CsRbLu2Se4 (C2/m)

The starting structure is that of CsLuS2 (R-3m), with half of the Cs replaced by Rb and S replaced by Se in one ordered arrangement.

How was it computed?
The geometry is from PBE (GPAW, 550 eV cutoff) under symmetry constraints. Values from the machine-learned potential PET-OMat-S follow a separate relaxation.

Computing times, on virtual CPUs of a shared server
Method | k-points | One run
PBE (GPAW) | 6×3×6 | 8 min on 2 CPUs
PET-OMat-S | n/a | under 1 s on 1 CPU
One run is the wall time to compute the 8-atom cell from scratch, at fixed geometry with those k-points, plus any analysis of its bands, orbitals and charges, which differs between methods.

What does the calculation predict?
Band gap (eV): PBE gives 1.92
Formation energy (eV/atom): PBE gives −1.670, PET-OMat-S gives −1.692
Volume per atom (Å³): PBE gives 31.01, PET-OMat-S gives 30.95
Bulk modulus (GPa): PBE gives 36, PET-OMat-S gives 36
Harmonic-mean hole mass (m_e): PBE gives 0.40
Shear modulus (GPa): PBE gives 23, PET-OMat-S gives 22
Highest TO phonon at Γ (cm⁻¹): PBE gives 165, PET-OMat-S gives 166

In PBE the gap is indirect; the valence edge is mainly Se p; the conduction edge is mainly Lu d.

What is known of its stability?
At 0 K, PBE finds no imaginary vibration at the zone centre.

Where are the atoms?
The crystal is monoclinic (C2/m). Its primitive cell in POSCAR format:
CsRbLu2Se4
1.0
0 4.1854 0
-1.0206 0 7.1745
8.266 -2.0927 -0.0302
Se Rb Cs Lu
4 1 1 2
Direct
0.1551 0.3893 0.3102
0.3422 0.1177 0.6844
0.6578 0.8823 0.3156
0.8449 0.6107 0.6898
0.5 0.5 0
0 0 0
0.7488 0.2504 0.4977
0.2512 0.7496 0.5023

Cs has 6 Se at 3.53 to 3.54 Å; Rb has 6 Se at 3.49 to 3.52 Å; Lu has 6 Se at 2.85 to 2.87 Å.